Ba4Zn2BiSb3 (Cm)

Ba4Zn2BiSb3 was built from Ba2ZnBi2 (Ibam) by replacing 75% of the Bi by Sb in an ordered pattern.

How was it computed?
PBE: plane-wave DFT (VASP), gave the structure
PET-OMAD-S: machine-learned potential, relaxed for itself

Computing times, on virtual CPUs of a shared server
Method | k-points | One run
PBE (VASP) | 5×5×5 | 4.5 min on 4 CPUs
PET-OMAD-S | n/a | under 1 s on 1 CPU
One run is the wall time to compute the 10-atom cell from scratch, at fixed geometry with those k-points, plus any analysis of its bands, orbitals and charges, which differs between methods.

Spin-orbit coupling is left out of the properties listed below, though the crystal holds Bi.

Where are the atoms?
The crystal is monoclinic (Cm). Its primitive cell in extended XYZ format, in Å:
10
Lattice="-3.6327 7.1729 3.5489 3.6327 -7.1729 3.5489 3.6778 7.1958 -3.5489" pbc="T T T"
Zn 3.642 -0.013 1.798
Zn 0.009 7.159 1.751
Ba 1.533 1.965 0
Ba 2.17 5.219 3.549
Ba 1.466 -1.913 3.549
Ba 2.183 9.148 0
Sb 1.519 5.582 0
Sb 2.148 1.601 3.549
Sb -1.479 5.586 3.549
Bi 5.196 1.644 0

What does the calculation predict?
Property | Method and value
Band gap (eV) | PBE gives 0.25
Formation energy (eV/atom) | PBE gives −0.840, PET-OMAD-S gives −0.841
Volume per atom (Å³) | PBE gives 37.28, PET-OMAD-S gives 35.11
Bulk modulus (GPa) | PET-OMAD-S gives 32

What is known of its stability?
At 0 K, PET-OMAD-S finds no imaginary vibration in a supercell of 80 atoms.